Relaxed structures: Mg2Y

One point defect at a time was put into Mg2Y: Y-on-Mg antisite (site 2 of 2); Y vacancy; Mg-on-Y antisite. The perfect cell has 36 atoms. Its lattice was held, and the atoms relaxed.

Mg2Y (P63/mmc), relaxed in PBEsol (VASP):
{"group": "P6_3/mmc", "cell": {"a": 6.002, "c": 9.744}, "sites": [["Mg", "2a", 0, 0, 0], ["Mg", "6h", 0.1711, 0.3421, 0.75], ["Y", "4f", "1/3", "2/3", 0.0645]]}

A neutral Y-on-Mg antisite (site 2 of 2) in Mg2Y (P63/mmc), 36-atom cell, relaxed in PBEsol (VASP):
{"group": "Amm2", "cell": {"a": 9.744, "b": 18.007, "c": 10.397}, "sites": [["Mg", "2b", 0.5, 0, 0.493], ["Mg", "4c", 0.2553, 0, 0.6597], ["Mg", "4d", 0, 0.083, 0.0901], ["Mg", "4d", 0, 0.086, 0.5758], ["Mg", "4d", 0, 0.1675, 0.338], ["Mg", "4d", 0, 0.2475, 0.5827], ["Mg", "4e", 0.5, 0.0814, 0.2505], ["Mg", "4e", 0.5, 0.0856, 0.7516], ["Mg", "4e", 0.5, 0.1676, 0.996], ["Mg", "4e", 0.5, 0.2476, 0.7531], ["Mg", "8f", 0.251, 0.168, 0.1677], ["Y", "2a", 0, 0, 0.8386], ["Y", "4c", 0.1864, 0, 0.333], ["Y", "4c", 0.318, 0, 0.9993], ["Y", "8f", 0.1872, 0.1679, 0.8352], ["Y", "8f", 0.3135, 0.1663, 0.4994]]}

A neutral Y vacancy in Mg2Y (P63/mmc), 36-atom cell, relaxed in PBEsol (VASP):
{"group": "P31m", "cell": {"a": 10.397, "c": 9.744}, "sites": [["Mg", "3c", 0, 0.4942, 0.7513], ["Mg", "3c", 0, 0.6629, 0.9999], ["Mg", "3c", 0, 0.6642, 0.5013], ["Mg", "3c", 0, 0.8366, 0.2551], ["Mg", "6d", 0.1653, 0.3372, 0.7487], ["Mg", "6d", 0.1713, 0.6684, 0.2484], ["Y", "1a", 0, 0, 0.569], ["Y", "2b", "1/3", "2/3", 0.559], ["Y", "2b", "1/3", "2/3", 0.9374], ["Y", "3c", 0, 0.3301, 0.0637], ["Y", "3c", 0, 0.3324, 0.4352]]}

A neutral Mg-on-Y antisite in Mg2Y (P63/mmc), 36-atom cell, relaxed in PBEsol (VASP):
{"group": "P31m", "cell": {"a": 10.397, "c": 9.744}, "sites": [["Mg", "1a", 0, 0, 0.9364], ["Mg", "3c", 0, 0.4954, 0.7517], ["Mg", "3c", 0, 0.6654, 0.5011], ["Mg", "3c", 0, 0.6661, 0], ["Mg", "3c", 0, 0.8377, 0.2507], ["Mg", "6d", 0.1629, 0.3341, 0.7493], ["Mg", "6d", 0.1715, 0.6685, 0.2493], ["Y", "1a", 0, 0, 0.5656], ["Y", "2b", "1/3", "2/3", 0.5631], ["Y", "2b", "1/3", "2/3", 0.937], ["Y", "3c", 0, 0.329, 0.0632], ["Y", "3c", 0, 0.3342, 0.4353]]}
